Relaxed structures: Mg5Pb

Films of Mg5Pb with (10-10) faces were cut to different thicknesses. Each has the bulk's composition, and bare surfaces. Indices refer to the conventional cell of the ordered crystal (P-62m). On the hexagonal axes of the simpler crystal in which Mg and Pb aren't told apart, (10-10) is of the type {11-20}. The in-plane lattice was held at the bulk's, and all atoms relaxed.

Mg5Pb (P-62m), relaxed in PBEsol (VASP):
{"group": "P-62m", "cell": {"a": 5.562, "c": 5.242}, "sites": [["Mg", "2d", "1/3", "2/3", 0.5], ["Mg", "3f", 0, 0.658, 0], ["Pb", "1b", 0, 0, 0.5]]}

The (10-10) surface of Mg5Pb (P-62m), 4.8 Å film, relaxed in PBEsol (VASP):
6
Lattice="5.5616 0 0 0 5.2423 0 0 0 16.2953" pbc="T T F"
Mg 0.052 2.621 6.52
Mg 1.746 0 6.582
Mg 4.62 0 8.148
Pb 2.907 2.621 8.148
Mg 1.746 0 9.713
Mg 0.052 2.621 9.775

The (10-10) surface of Mg5Pb (P-62m), 9.6 Å film, relaxed in PBEsol (VASP):
12
Lattice="5.5616 0 0 0 5.2423 0 0 0 21.1121" pbc="T T F"
Mg 0.058 2.621 6.563
Mg 1.723 0 6.669
Mg 4.634 0 8.11
Pb 2.863 2.621 8.193
Mg 1.803 0 9.824
Mg 0.042 2.621 9.753
Mg 4.584 0 11.288
Mg 2.823 2.621 11.359
Pb 0.082 2.621 12.92
Mg 1.853 0 13.002
Mg 4.504 0 14.443
Mg 2.838 2.621 14.549

The (10-10) surface of Mg5Pb (P-62m), 14.5 Å film, relaxed in PBEsol (VASP):
18
Lattice="5.5616 0 0 0 5.2423 0 0 0 25.9289" pbc="T T F"
Mg 1.753 0 6.631
Mg 0.056 2.621 6.557
Mg 4.651 0 8.097
Pb 2.872 2.621 8.11
Mg 0.018 2.621 9.744
Mg 1.813 0 9.812
Mg 4.589 0 11.324
Mg 2.781 2.621 11.34
Mg 1.877 0 12.964
Pb 5.551 2.621 12.964
Mg 4.589 0 14.604
Mg 2.781 2.621 14.589
Mg 1.813 0 16.117
Mg 0.018 2.621 16.185
Mg 4.651 0 17.832
Pb 2.872 2.621 17.819
Mg 1.753 0 19.298
Mg 0.056 2.621 19.372

The (10-10) surface of Mg5Pb (P-62m), 19.3 Å film, relaxed in PBEsol (VASP):
24
Lattice="5.5616 0 0 0 5.2423 0 0 0 30.7458" pbc="T T F"
Mg 0.068 2.621 6.576
Mg 1.754 0 6.651
Mg 4.653 0 8.122
Pb 2.871 2.621 8.124
Mg 1.813 0 9.831
Mg 0.029 2.621 9.76
Mg 4.602 0 11.333
Mg 2.783 2.621 11.341
Mg 1.891 0 12.966
Pb 5.551 2.621 12.957
Mg 4.587 0 14.615
Mg 2.766 2.621 14.569
Mg 1.806 0 16.131
Mg 5.547 2.621 16.176
Mg 4.672 0 17.78
Pb 2.77 2.621 17.789
Mg 1.822 0 19.413
Mg 0.003 2.621 19.405
Mg 4.594 0 20.914
Mg 2.81 2.621 20.986
Mg 1.872 0 22.624
Pb 0.09 2.621 22.622
Mg 4.535 0 24.095
Mg 2.849 2.621 24.17
